Relaxed structures from a DFT study of W on Si's site in Si2ON2 (Cmc21)

They can include metastable forms and reference structures, such as a clean host or a free molecule. Learned potentials proposed many of the starting structures, and made any amorphous part.

A periodic cell (N32O16Si31W, charge +1, net moment 1 μB), relaxed in DD-RSH-CAM:
80
Lattice="8.8846 -5.5009 0 -8.8846 -5.5009 0 0 -5.5009 -9.712" pbc="T T T"
Si -1.566 -10.206 -9.705
Si 1.58 -10.207 -9.708
W -7.381 -10.093 -9.689
O -0.239 -15.131 -9.581
O -4.467 -12.591 -9.558
O 4.515 -12.58 -9.557
O 0.011 -9.941 -9.49
N 2.643 -14.35 -8.869
N -6.897 -11.752 -8.919
N -1.981 -11.695 -8.94
N 2.004 -11.689 -8.938
N 6.937 -11.676 -8.947
N 2.492 -8.961 -8.945
N -2.449 -8.937 -8.938
N 6.239 -8.932 -8.937
Si -1.561 -11.843 -7.281
Si 1.582 -11.844 -7.277
Si -2.81 -9.079 -7.265
Si 2.853 -9.096 -7.267
Si 5.969 -9.068 -7.252
Si -1.577 -6.306 -7.275
Si -5.93 -9.058 -7.191
Si 1.58 -6.35 -7.235
O 0.013 -12.151 -7.1
O 0.003 -6.557 -7.068
O -4.377 -9.364 -6.992
O 4.411 -9.355 -6.984
N -2.472 -13.08 -6.513
N 2.495 -13.074 -6.494
N -6.884 -10.332 -6.528
N -1.917 -10.336 -6.517
N 1.947 -10.342 -6.52
N 6.894 -10.321 -6.521
N -2.441 -7.575 -6.515
N 2.461 -7.597 -6.507
Si 1.575 -10.194 -4.856
Si -2.854 -7.436 -4.854
Si 2.887 -7.44 -4.856
Si -1.577 -4.69 -4.858
Si 1.574 -4.696 -4.853
Si -1.557 -10.19 -4.847
Si -6 -7.444 -4.841
Si 6.03 -7.438 -4.849
O 0.003 -4.436 -4.671
O 0.013 -9.918 -4.604
O -4.43 -7.18 -4.629
O 4.455 -7.169 -4.636
N -1.966 -11.685 -4.089
N 1.967 -11.704 -4.112
N -6.43 -8.94 -4.093
N -2.458 -8.934 -4.097
N 2.49 -8.939 -4.109
N 6.439 -8.931 -4.087
N -1.976 -6.179 -4.087
N 1.987 -6.191 -4.089
Si 2.923 -9.064 -2.471
Si -7.327 -6.386 -2.476
Si -2.896 -9.069 -2.448
Si 1.571 -6.35 -2.429
Si -1.572 -6.344 -2.427
Si 7.287 -6.322 -2.426
Si -2.826 -3.59 -2.426
Si 2.846 -3.603 -2.437
O -0.011 -12.024 -2.185
O -4.467 -9.319 -2.234
O 4.475 -9.344 -2.213
O 0.003 -6.627 -2.227
N 2.012 -10.367 -1.764
N -2.086 -10.36 -1.665
N -6.468 -7.62 -1.664
N -2.466 -7.596 -1.659
N 6.471 -7.611 -1.658
N -1.961 -4.851 -1.654
N 1.983 -4.866 -1.657
N 2.461 -7.619 -1.641
Si -2.898 -7.418 -0.006
Si 2.958 -7.366 -0.007
Si 7.107 -4.658 -0.007
Si 2.883 -1.992 -0.022
Si -2.811 -1.947 -0.005

A periodic cell (N32O16Si31W, net moment 2 μB), relaxed in DD-RSH-CAM:
80
Lattice="8.8846 -5.5009 0 -8.8846 -5.5009 0 0 -5.5009 -9.712" pbc="T T T"
Si -1.567 -10.203 -9.701
Si 1.589 -10.216 -9.707
Si 7.075 -10.129 -9.692
O -4.513 -12.555 -9.576
O 4.521 -12.555 -9.592
O 0.012 -9.957 -9.486
O -0.335 -15.049 -9.441
N 2.505 -8.977 -8.95
N 2.69 -14.351 -8.879
N -2.005 -11.691 -8.941
N 2.005 -11.697 -8.944
N 6.925 -11.663 -8.935
N -2.444 -8.927 -8.935
N 6.136 -8.926 -8.939
N 1.912 -6.287 -8.933
Si 1.586 -11.858 -7.285
Si -1.563 -11.839 -7.287
Si -2.804 -9.07 -7.26
Si 2.835 -9.093 -7.269
Si -1.57 -6.289 -7.27
Si 1.582 -6.34 -7.273
Si -5.918 -9.074 -7.227
Si 5.937 -9.056 -7.246
O 0.009 -12.154 -7.115
O -4.36 -9.358 -6.962
O -0.001 -6.525 -7.022
O 4.389 -9.347 -6.939
N -2.477 -13.068 -6.513
N 2.496 -13.089 -6.506
N 1.939 -10.351 -6.528
N -6.854 -10.343 -6.529
N -1.904 -10.329 -6.517
N 6.874 -10.306 -6.52
N -2.432 -7.566 -6.511
N 2.44 -7.602 -6.509
Si 1.59 -10.205 -4.856
Si -6.006 -7.461 -4.854
Si -2.854 -7.43 -4.854
Si 2.884 -7.45 -4.866
Si -1.57 -4.68 -4.864
Si 1.589 -4.713 -4.87
Si -1.545 -10.181 -4.846
Si 6.034 -7.423 -4.846
O 0.012 -4.447 -4.691
O 0.024 -9.915 -4.607
O -4.432 -7.192 -4.637
O 4.456 -7.164 -4.647
N -1.965 -11.668 -4.081
N 1.963 -11.724 -4.133
N -6.426 -8.956 -4.101
N 2.512 -8.95 -4.122
N -2.441 -8.922 -4.092
N 6.469 -8.91 -4.087
N -1.986 -6.165 -4.085
N 1.987 -6.204 -4.09
Si 2.934 -9.088 -2.47
Si -7.284 -6.36 -2.472
Si -2.898 -9.063 -2.445
Si 1.574 -6.366 -2.43
Si -1.579 -6.338 -2.424
Si 7.316 -6.299 -2.416
Si -2.8 -3.565 -2.427
Si 2.838 -3.611 -2.439
O -4.468 -9.335 -2.253
O 0.014 -11.985 -2.197
O 4.508 -9.284 -2.235
O -0.004 -6.633 -2.235
N 2.112 -10.4 -1.797
N -2.076 -10.341 -1.653
N -6.482 -7.643 -1.673
N -2.49 -7.581 -1.657
N 1.978 -4.877 -1.66
N -1.952 -4.84 -1.653
N 2.456 -7.63 -1.647
N 6.512 -7.596 -1.649
W 1.416 -10.038 -0.004
Si -2.954 -7.403 -0.005
Si 2.959 -7.39 -0.006
Si 2.823 -1.967 -0.017
Si -2.808 -1.932 -0.004

A periodic cell (N32O16Si31W, charge -1, net moment 1 μB), relaxed in DD-RSH-CAM:
80
Lattice="8.8846 -5.5009 0 -8.8846 -5.5009 0 0 -5.5009 -9.712" pbc="T T T"
Si -2.873 -13.003 -9.695
Si 2.895 -12.915 -9.682
Si -1.593 -10.24 -9.694
Si 1.577 -10.184 -9.7
Si 7.438 -10.222 -9.668
Si -2.843 -7.469 -9.687
Si 2.822 -7.387 -9.688
O -4.452 -12.727 -9.495
O 4.469 -12.681 -9.516
O -0.013 -9.974 -9.519
N -6.967 -11.666 -8.969
N -2.47 -14.499 -8.928
N -1.998 -11.727 -8.926
N 2.013 -11.66 -8.928
N 6.904 -11.729 -8.911
N -2.466 -8.976 -8.922
N 2.438 -8.923 -8.945
N 2.484 -14.358 -8.845
Si -1.565 -11.877 -7.276
Si 1.599 -11.838 -7.272
Si -2.846 -9.117 -7.256
Si 2.849 -9.062 -7.291
Si 6.008 -9.122 -7.28
Si -1.568 -6.359 -7.263
Si 1.574 -6.302 -7.338
Si -5.992 -9.086 -7.23
O 0.019 -12.12 -7.088
O 4.424 -9.341 -7.072
O -4.418 -9.366 -7.019
O 0.005 -6.575 -7.022
N -2.437 -13.138 -6.501
N 2.488 -13.084 -6.487
N -1.967 -10.385 -6.5
N 6.871 -10.38 -6.49
N -6.894 -10.338 -6.491
N 1.974 -10.333 -6.518
N -2.43 -7.633 -6.487
N 2.456 -7.568 -6.531
Si 1.588 -10.207 -4.855
Si 2.87 -7.434 -4.884
Si -1.568 -10.235 -4.836
Si -6.007 -7.461 -4.837
Si -2.851 -7.488 -4.832
Si 6.026 -7.478 -4.849
Si -1.584 -4.729 -4.839
Si 1.578 -4.708 -4.841
O 4.452 -7.199 -4.668
O 0.008 -9.969 -4.639
O -4.426 -7.228 -4.629
O -0.006 -4.463 -4.644
N -1.986 -11.723 -4.075
N 1.99 -11.708 -4.11
N -2.443 -8.977 -4.065
N 6.42 -8.969 -4.069
N -6.43 -8.947 -4.068
N 2.471 -8.925 -4.126
N -1.99 -6.217 -4.069
N 2.008 -6.19 -4.072
Si 2.857 -9.087 -2.469
Si -7.318 -6.373 -2.452
Si -2.846 -9.132 -2.397
Si -1.587 -6.368 -2.408
Si 7.307 -6.375 -2.412
Si 1.586 -6.336 -2.415
Si -2.876 -3.618 -2.409
Si 2.881 -3.587 -2.407
O -0.005 -12.194 -2.275
O 0.003 -6.549 -2.267
O -4.432 -9.385 -2.224
O 4.425 -9.374 -2.232
N 1.889 -10.336 -1.816
N -6.402 -7.589 -1.662
N -2.489 -7.618 -1.658
N -1.968 -10.398 -1.634
N 2.478 -7.603 -1.645
N 6.43 -7.637 -1.641
N -2.015 -4.884 -1.637
N 1.993 -4.848 -1.645
O -0.108 -8.55 -0.458
W 1.069 -9.767 -0.129

A periodic cell (N32O16Si31W, charge -2, net moment 2 μB), relaxed in DD-RSH-CAM:
80
Lattice="8.8846 -5.5009 0 -8.8846 -5.5009 0 0 -5.5009 -9.712" pbc="T T T"
W 0.98 -15.237 -9.672
Si -2.896 -13.024 -9.705
Si 2.95 -12.917 -9.706
Si -1.611 -10.26 -9.699
Si 7.39 -10.282 -9.699
Si 1.567 -10.201 -9.697
Si 2.797 -7.387 -9.697
O 0.118 -13.772 -9.607
O 4.511 -12.533 -9.618
O -4.473 -12.713 -9.525
O -0.03 -9.992 -9.5
N -7.004 -11.697 -8.961
N 6.347 -9.032 -8.962
N -2.031 -11.739 -8.931
N 2.044 -11.66 -8.931
N -2.507 -8.997 -8.937
N -6.139 -8.869 -8.912
N 2.431 -8.93 -8.95
N -1.972 -6.281 -8.909
Si -1.558 -11.89 -7.295
Si 1.603 -11.841 -7.288
Si -5.951 -9.07 -7.28
Si -2.85 -9.127 -7.257
Si 2.838 -9.064 -7.292
Si 5.993 -9.138 -7.304
Si -1.557 -6.373 -7.269
Si 1.573 -6.292 -7.33
O 0.021 -12.1 -7.082
O 4.413 -9.344 -7.058
O 0.008 -6.579 -6.981
O -4.397 -9.365 -6.917
N -2.433 -13.155 -6.525
N 2.478 -13.085 -6.496
N -1.959 -10.396 -6.517
N 6.856 -10.395 -6.506
N -6.859 -10.328 -6.51
N 1.97 -10.334 -6.516
N -2.417 -7.646 -6.492
N 2.451 -7.571 -6.526
Si -1.57 -10.247 -4.853
Si 6.028 -7.5 -4.871
Si 2.869 -7.446 -4.876
Si -1.583 -4.749 -4.86
Si 1.587 -4.704 -4.869
Si 1.587 -10.2 -4.849
Si -6.025 -7.454 -4.845
Si -2.862 -7.502 -4.845
O 4.457 -7.212 -4.682
O -0.005 -4.48 -4.679
O 0 -9.96 -4.647
O -4.435 -7.227 -4.643
N -1.983 -11.743 -4.104
N 1.993 -11.694 -4.1
N -2.463 -8.996 -4.08
N 6.429 -8.988 -4.089
N -6.46 -8.934 -4.076
N 2.466 -8.926 -4.108
N -1.992 -6.235 -4.08
N 2.015 -6.18 -4.085
Si -2.89 -9.147 -2.414
Si 2.846 -9.091 -2.426
Si -1.578 -6.393 -2.418
Si 7.3 -6.383 -2.435
Si -7.319 -6.299 -2.423
Si 1.594 -6.338 -2.425
Si -2.869 -3.635 -2.427
Si 2.829 -3.564 -2.413
O -0.011 -12.144 -2.29
O 4.437 -9.363 -2.254
O 0.009 -6.598 -2.287
O -4.479 -9.349 -2.247
N 1.908 -10.306 -1.756
N -2.071 -10.437 -1.663
N 6.472 -7.672 -1.658
N -6.447 -7.577 -1.663
N -2.467 -7.649 -1.661
N 2.508 -7.567 -1.67
N -2.007 -4.906 -1.652
N 1.952 -4.833 -1.655
Si -2.845 -1.98 -0.002

A periodic cell (N32O16Si31W, charge -3, net moment 3 μB), relaxed in DD-RSH-CAM:
80
Lattice="8.8846 -5.5009 0 -8.8846 -5.5009 0 0 -5.5009 -9.712" pbc="T T T"
Si 1.576 -10.25 -9.667
Si 2.793 -7.442 -9.709
O -4.481 -12.702 -9.559
O 4.532 -12.437 -9.649
W 1.067 -15.336 -9.501
O -0.027 -9.978 -9.514
N -2.494 -14.475 -8.991
N 1.941 -11.784 -9.015
N 2.467 -8.979 -8.956
N -5.953 -8.915 -8.952
N -2.499 -8.936 -8.955
N 1.895 -6.246 -8.952
N -2.039 -11.697 -8.949
N 6.962 -11.712 -8.948
O 0.464 -13.862 -8.342
Si 1.209 -12.584 -7.658
Si -1.635 -11.825 -7.283
Si -5.899 -9.126 -7.297
Si -2.84 -9.061 -7.27
Si 2.836 -9.139 -7.261
Si 6.007 -9.101 -7.336
Si 1.614 -6.352 -7.31
Si -1.529 -6.321 -7.3
O 4.45 -9.348 -7.113
O -0.079 -11.926 -6.966
O 0.026 -6.576 -6.988
O -4.361 -9.343 -6.873
N 2.375 -13.2 -6.539
N -2.497 -13.105 -6.538
N -6.813 -10.384 -6.524
N -1.997 -10.332 -6.52
N 2.004 -10.315 -6.505
N 6.9 -10.342 -6.535
N -2.422 -7.575 -6.524
N 2.506 -7.584 -6.53
Si -1.568 -10.203 -4.865
Si 1.585 -10.219 -4.933
Si -2.897 -7.455 -4.879
Si 2.852 -7.485 -4.866
Si 6.001 -7.469 -4.878
Si -6.09 -7.439 -4.915
Si -1.571 -4.712 -4.883
Si 1.608 -4.717 -4.888
O -4.479 -7.199 -4.735
O 0.011 -4.472 -4.7
O -0.012 -9.941 -4.63
O 4.437 -7.213 -4.635
N -2.01 -11.703 -4.126
N 1.957 -11.708 -4.107
N 6.438 -8.956 -4.104
N -6.45 -8.942 -4.097
N -2.481 -8.944 -4.104
N 2.436 -8.943 -4.088
N -2.008 -6.196 -4.097
N 1.994 -6.197 -4.09
Si 7.293 -6.349 -2.465
Si -2.893 -9.113 -2.44
Si 2.816 -9.127 -2.429
Si -1.582 -6.358 -2.437
Si -7.335 -6.292 -2.433
Si 1.599 -6.348 -2.423
Si -2.883 -3.605 -2.443
Si 2.816 -3.567 -2.429
O -0.031 -12.149 -2.307
O 4.431 -9.367 -2.267
O -4.479 -9.32 -2.256
O 0 -6.607 -2.255
N -2.054 -10.393 -1.697
N 1.885 -10.321 -1.722
N -6.474 -7.592 -1.671
N -2.464 -7.615 -1.676
N 2.501 -7.596 -1.681
N 6.454 -7.634 -1.683
N -1.998 -4.867 -1.669
N 1.965 -4.85 -1.651
Si -2.907 -7.486 -0.01
Si 3.002 -7.442 -0.029
Si -1.606 -4.712 0
Si 7.465 -4.696 -0.043
Si -2.825 -1.909 -0.024

A periodic cell (N32O16Si31W, charge -4, net moment 2 μB), relaxed in DD-RSH-CAM:
80
Lattice="8.8846 -5.5009 0 -8.8846 -5.5009 0 0 -5.5009 -9.712" pbc="T T T"
Si -2.897 -12.91 -9.7
Si 2.893 -12.939 -9.669
Si -1.535 -10.156 -9.702
Si 1.632 -10.193 -9.671
Si 7.229 -10.139 -9.651
Si 2.864 -7.444 -9.708
O -4.443 -12.592 -9.496
O 4.484 -12.612 -9.521
O 0.039 -9.92 -9.471
O -0.178 -15.254 -9.325
N 2.505 -14.405 -8.974
N -6.925 -11.739 -8.993
N -1.968 -11.662 -8.956
N -2.436 -8.89 -8.964
N -2.615 -14.405 -8.913
N 2 -11.675 -8.901
N 6.868 -11.65 -8.894
N 2.533 -8.966 -8.898
Si -6.057 -9.064 -7.359
Si 1.607 -6.312 -7.358
Si -1.575 -11.794 -7.285
Si -2.89 -9.029 -7.313
Si -1.554 -6.289 -7.273
Si 1.604 -11.767 -7.208
Si 2.822 -9.121 -7.187
Si 5.98 -9.035 -7.239
O -0.007 -12.03 -7.086
O -4.453 -9.255 -7.084
O 0.013 -6.544 -7.058
O 4.433 -9.292 -6.952
N -2.437 -13.051 -6.495
N 2.416 -13.113 -6.497
N -6.852 -10.353 -6.533
N -2.08 -10.324 -6.546
N 6.896 -10.302 -6.495
N -2.423 -7.567 -6.501
N 2.448 -7.579 -6.486
N 2.026 -10.364 -6.405
O -0.031 -9.744 -5.043
Si -1.565 -10.132 -4.912
Si -6.021 -7.462 -4.853
Si 1.644 -4.727 -4.88
Si 2.886 -7.497 -4.823
Si -2.847 -7.425 -4.845
Si 6.094 -7.375 -4.811
Si -1.534 -4.662 -4.85
O -4.423 -7.198 -4.684
O 0.054 -4.482 -4.686
O 4.491 -7.186 -4.641
Si 1.347 -10.214 -4.318
N -1.852 -11.615 -4.104
N -6.361 -8.992 -4.099
N -2.425 -8.903 -4.069
N 6.554 -8.868 -4.08
N 2.027 -6.198 -4.073
N -1.98 -6.149 -4.074
N 2.003 -11.789 -4.027
N 2.485 -8.932 -3.981
N 0.418 -10.418 -2.634
Si -1.13 -11.651 -2.467
Si -2.822 -9.108 -2.403
Si -1.555 -6.308 -2.412
Si 1.622 -6.343 -2.41
Si 2.915 -3.64 -2.427
Si -2.707 -3.442 -2.402
O -4.39 -9.436 -2.277
O 4.61 -9.214 -2.257
Si 2.988 -9.115 -2.307
Si -7.373 -6.472 -2.339
O 0.052 -1.789 -2.302
O 0.022 -6.605 -2.248
N -2.464 -7.566 -1.653
N 6.543 -7.464 -1.667
N -1.901 -4.797 -1.657
N -2.021 -10.349 -1.585
N -6.301 -7.708 -1.649
N 2.549 -7.516 -1.639
N 1.988 -4.854 -1.641
W 1.437 -10.186 -0.754
Si -2.831 -1.873 -0.055

A periodic cell (N32O16Si31W, charge -2), relaxed in DD-RSH-CAM:
80
Lattice="8.8846 -5.5009 0 -8.8846 -5.5009 0 0 -5.5009 -9.712" pbc="T T T"
Si 2.965 -12.907 -9.702
Si -1.625 -10.26 -9.71
Si 1.558 -10.186 -9.696
Si 2.813 -7.375 -9.691
W 1.023 -15.339 -9.59
O 4.519 -12.467 -9.632
O -4.457 -12.728 -9.535
O -0.043 -9.979 -9.511
O 0.252 -13.863 -9.275
N 6.394 -9.051 -8.991
N -2.009 -11.754 -8.947
N -6.963 -11.676 -8.908
N 2.044 -11.646 -8.932
N -2.536 -9.004 -8.949
N -6.023 -8.87 -8.924
N 2.413 -8.905 -8.943
N -1.93 -6.301 -8.941
Si -1.549 -11.897 -7.303
Si 1.606 -11.831 -7.289
Si 6.02 -9.154 -7.339
Si -2.853 -9.134 -7.263
Si 2.855 -9.064 -7.292
Si -5.912 -9.049 -7.288
Si -1.545 -6.384 -7.295
Si 1.58 -6.316 -7.282
O 0.029 -12.081 -7.056
O 4.431 -9.349 -7.097
O 0.016 -6.616 -6.969
O -4.387 -9.386 -6.858
N -2.429 -13.169 -6.543
N 2.492 -13.07 -6.501
N -1.957 -10.402 -6.534
N 6.869 -10.41 -6.523
N -6.906 -10.29 -6.546
N 1.981 -10.323 -6.512
N -2.42 -7.648 -6.509
N 2.474 -7.574 -6.507
Si -1.581 -10.259 -4.866
Si -2.863 -7.509 -4.859
Si 6.021 -7.518 -4.891
Si 2.867 -7.438 -4.854
Si -1.594 -4.758 -4.871
Si 1.571 -4.674 -4.879
Si 1.577 -10.186 -4.848
Si -6.023 -7.431 -4.846
O -0.013 -9.963 -4.657
O 4.455 -7.217 -4.678
O -0.019 -4.465 -4.677
O -4.433 -7.212 -4.643
N -1.99 -11.762 -4.131
N 1.995 -11.672 -4.089
N -2.48 -9.008 -4.097
N 6.394 -9.011 -4.103
N -6.476 -8.907 -4.078
N 2.436 -8.908 -4.091
N -1.979 -6.25 -4.092
N 2.012 -6.151 -4.094
Si 7.262 -6.402 -2.457
Si -2.897 -9.16 -2.427
Si 2.802 -9.074 -2.403
Si -1.576 -6.398 -2.427
Si -7.376 -6.278 -2.427
Si 1.597 -6.311 -2.424
Si -2.912 -3.657 -2.436
Si 2.815 -3.526 -2.411
O -0.047 -12.183 -2.314
O -4.494 -9.305 -2.252
O 0.014 -6.59 -2.268
O 4.391 -9.402 -2.248
N 1.773 -10.252 -1.756
N -2.103 -10.462 -1.688
N -2.443 -7.668 -1.672
N 6.434 -7.692 -1.679
N -6.464 -7.531 -1.653
N 2.512 -7.537 -1.669
N -2.029 -4.917 -1.662
N 1.944 -4.801 -1.656
Si -2.874 -7.544 -0.004
Si 7.478 -4.8 -0.04
Si -2.855 -1.973 -0.016

A periodic cell (N32O16Si31W, charge -4), relaxed in DD-RSH-CAM:
80
Lattice="8.8846 -5.5009 0 -8.8846 -5.5009 0 0 -5.5009 -9.712" pbc="T T T"
Si 2.905 -12.908 -9.665
Si -1.541 -10.211 -9.702
Si 1.626 -10.166 -9.659
Si 7.276 -10.195 -9.664
Si -2.855 -7.444 -9.705
Si 2.846 -7.403 -9.681
O -4.429 -12.631 -9.547
O 0.021 -9.924 -9.465
O 4.5 -12.598 -9.435
O -0.172 -15.238 -9.302
N 2.49 -14.351 -8.966
N -1.955 -11.721 -8.964
N -2.461 -8.96 -8.953
N 6.249 -8.984 -8.952
N -6.888 -11.701 -8.947
N 6.924 -11.718 -8.921
N 2.018 -11.632 -8.877
N 2.512 -8.941 -8.877
Si -6.075 -9.033 -7.36
Si 1.618 -6.282 -7.351
Si -1.566 -11.833 -7.295
Si -2.909 -9.078 -7.295
Si 5.98 -9.091 -7.27
Si -1.534 -6.335 -7.278
Si 1.611 -11.744 -7.191
Si 2.822 -9.081 -7.175
O 0.003 -12.016 -7.079
O -4.471 -9.267 -7.065
O 4.43 -9.303 -6.959
O 0.025 -6.56 -7.028
N -2.407 -13.114 -6.525
N 2.424 -13.076 -6.472
N -2.095 -10.378 -6.537
N 6.883 -10.354 -6.507
N -6.875 -10.312 -6.52
N -2.425 -7.606 -6.507
N 2.46 -7.546 -6.48
N 2.009 -10.321 -6.361
O -0.054 -9.835 -4.969
Si -1.591 -10.182 -4.901
Si 6.072 -7.431 -4.862
Si -1.535 -4.702 -4.864
Si 1.639 -4.697 -4.871
Si -6.048 -7.421 -4.819
Si -2.864 -7.448 -4.85
Si 2.917 -7.443 -4.836
O -4.433 -7.181 -4.664
O 4.511 -7.121 -4.698
O 0.04 -4.473 -4.675
Si 1.472 -10.129 -4.439
N -1.958 -11.659 -4.097
N -6.383 -8.954 -4.074
N -2.458 -8.94 -4.084
N 6.525 -8.914 -4.093
N -1.958 -6.193 -4.08
N 2.047 -6.159 -4.072
N 1.965 -11.738 -4.005
N 2.62 -8.89 -4.041
N 0.825 -9.903 -2.599
Si -2.827 -9.136 -2.418
Si -1.507 -6.363 -2.421
Si 7.394 -6.388 -2.435
Si 1.673 -6.317 -2.403
Si -2.762 -3.57 -2.425
Si 2.89 -3.6 -2.403
O -0.045 -1.55 -2.435
O 4.587 -9.304 -2.268
Si 2.957 -9.091 -2.289
Si -7.376 -6.393 -2.286
O -4.403 -9.401 -2.239
O 0.07 -6.608 -2.246
N -2.408 -7.626 -1.659
N 2.699 -7.404 -1.66
N -1.894 -4.857 -1.663
N -1.983 -10.412 -1.638
N -6.385 -7.687 -1.617
N 6.452 -7.592 -1.638
N 1.967 -4.814 -1.628
W 1.39 -10.086 -0.898
Si -2.889 -7.468 -0.006

A periodic cell (N32O16Si31W, charge -3, net moment 1 μB), relaxed in DD-RSH-CAM:
80
Lattice="8.8846 -5.5009 0 -8.8846 -5.5009 0 0 -5.5009 -9.712" pbc="T T T"
Si 2.964 -12.926 -9.706
O 4.52 -12.469 -9.657
Si -1.622 -10.257 -9.71
Si 1.569 -10.203 -9.694
Si 2.803 -7.389 -9.698
O -4.465 -12.718 -9.553
W 0.936 -15.233 -9.508
O -0.037 -9.991 -9.51
O 0.188 -13.728 -9.177
N -2.531 -8.996 -8.955
N 6.341 -9.046 -8.992
N -6.974 -11.712 -8.944
N -2.025 -11.743 -8.947
N 2.052 -11.657 -8.928
N -6.012 -8.875 -8.926
N 2.436 -8.935 -8.949
N -1.934 -6.292 -8.945
Si -1.553 -11.888 -7.307
Si 1.601 -11.843 -7.29
Si -5.938 -9.072 -7.295
Si -2.858 -9.117 -7.268
Si 2.847 -9.062 -7.289
Si 6.01 -9.145 -7.336
Si -1.529 -6.364 -7.306
Si 1.565 -6.284 -7.329
O 4.426 -9.337 -7.069
O 0.019 -12.035 -7.034
O -4.39 -9.357 -6.869
O 0.016 -6.625 -6.942
N -2.427 -13.16 -6.544
N 2.465 -13.092 -6.499
N -1.97 -10.392 -6.537
N 6.857 -10.403 -6.521
N -6.834 -10.336 -6.498
N 1.99 -10.336 -6.512
N -2.417 -7.632 -6.517
N 2.453 -7.575 -6.52
Si -1.578 -10.251 -4.873
Si -2.867 -7.503 -4.87
Si 2.862 -7.452 -4.871
Si 6.026 -7.51 -4.892
Si -1.584 -4.757 -4.878
Si 1.592 -4.705 -4.871
Si 1.585 -10.2 -4.847
Si -6.037 -7.449 -4.849
O -0.008 -9.961 -4.668
O -4.442 -7.222 -4.658
O 4.456 -7.224 -4.691
O -0.006 -4.488 -4.686
N -1.987 -11.752 -4.133
N 1.985 -11.691 -4.095
N -2.476 -8.999 -4.102
N 6.42 -9 -4.106
N -6.474 -8.927 -4.074
N 2.449 -8.923 -4.096
N -1.99 -6.243 -4.093
N 2.014 -6.179 -4.08
Si 7.279 -6.386 -2.454
Si -2.897 -9.162 -2.43
Si 2.81 -9.105 -2.397
Si -1.58 -6.4 -2.43
Si -7.345 -6.273 -2.406
Si 1.598 -6.338 -2.419
Si -2.89 -3.644 -2.442
Si 2.812 -3.548 -2.412
O -0.032 -12.162 -2.32
O 4.419 -9.373 -2.268
O -4.494 -9.318 -2.264
O 0.008 -6.6 -2.276
N -2.12 -10.463 -1.69
N 1.861 -10.294 -1.735
N -2.455 -7.663 -1.676
N 6.461 -7.687 -1.681
N -6.468 -7.569 -1.659
N 2.511 -7.558 -1.67
N -2.017 -4.913 -1.665
N 1.945 -4.827 -1.656
Si -2.888 -7.539 -0.006
Si 7.476 -4.768 -0.021
Si -2.85 -1.963 -0.024

A periodic cell (N32O16Si31W, charge -3, atomic moments summing to 2.5 μB), relaxed in r2SCAN:
80
Lattice="8.8846 -5.5009 0 -8.8846 -5.5009 0 0 -5.5009 -9.712" pbc="T T T"
Si -1.606 -10.199 -9.711
Si 1.577 -10.23 -9.681
O 4.524 -12.369 -9.621
W 1.023 -15.327 -9.496
O -4.466 -12.644 -9.523
O -0.025 -9.91 -9.486
N -2.496 -14.492 -9.004
N 1.937 -11.763 -9.025
N -1.998 -11.703 -8.954
N 6.999 -11.722 -8.965
N 2.498 -8.973 -8.975
N -5.932 -8.932 -8.979
N -2.539 -8.939 -8.966
N 1.872 -6.241 -8.971
O 0.479 -13.818 -8.329
Si 1.232 -12.508 -7.616
Si -1.641 -11.825 -7.274
Si 2.834 -9.167 -7.277
Si -5.91 -9.129 -7.312
Si -2.861 -9.061 -7.274
Si 6.008 -9.115 -7.345
Si 1.608 -6.363 -7.318
Si -1.523 -6.331 -7.307
O 4.449 -9.425 -7.091
O -0.091 -11.947 -6.87
O 0.028 -6.64 -6.95
O -4.378 -9.389 -6.839
N -2.534 -13.102 -6.553
N 1.962 -10.359 -6.551
N 2.408 -13.185 -6.542
N -6.836 -10.384 -6.537
N -1.991 -10.317 -6.529
N 6.931 -10.337 -6.548
N -2.455 -7.564 -6.536
N 2.523 -7.6 -6.549
Si 1.575 -10.225 -4.952
Si -1.574 -10.195 -4.87
Si 2.848 -7.486 -4.876
Si 5.994 -7.465 -4.881
Si -6.081 -7.433 -4.91
Si -2.894 -7.446 -4.878
Si -1.568 -4.704 -4.886
Si 1.611 -4.711 -4.892
O -4.475 -7.139 -4.694
O 0.014 -4.413 -4.674
O -0.013 -9.888 -4.614
O 4.43 -7.164 -4.606
N -1.989 -11.71 -4.138
N 1.929 -11.711 -4.115
N 2.458 -8.964 -4.112
N 6.41 -8.963 -4.115
N -6.416 -8.948 -4.107
N -2.503 -8.947 -4.11
N -1.977 -6.2 -4.106
N 1.965 -6.208 -4.106
Si 7.293 -6.364 -2.468
Si -2.883 -9.124 -2.436
Si 2.806 -9.139 -2.434
Si -1.578 -6.364 -2.437
Si 1.6 -6.352 -2.43
Si -7.345 -6.302 -2.431
Si -2.894 -3.618 -2.446
Si 2.826 -3.571 -2.433
O -0.033 -12.233 -2.286
O -4.472 -9.378 -2.221
O 4.42 -9.443 -2.249
O 0.004 -6.659 -2.224
N -2.013 -10.392 -1.705
N 1.838 -10.311 -1.722
N -6.435 -7.578 -1.685
N -2.482 -7.611 -1.682
N 2.532 -7.589 -1.699
N 6.411 -7.63 -1.696
N -1.977 -4.862 -1.675
N 1.938 -4.838 -1.67
Si -2.891 -7.484 -0.007
Si 2.998 -7.435 -0.032
Si 7.518 -4.691 -0.046
Si -2.837 -1.897 -0.026
Si 2.807 -1.924 -0.004
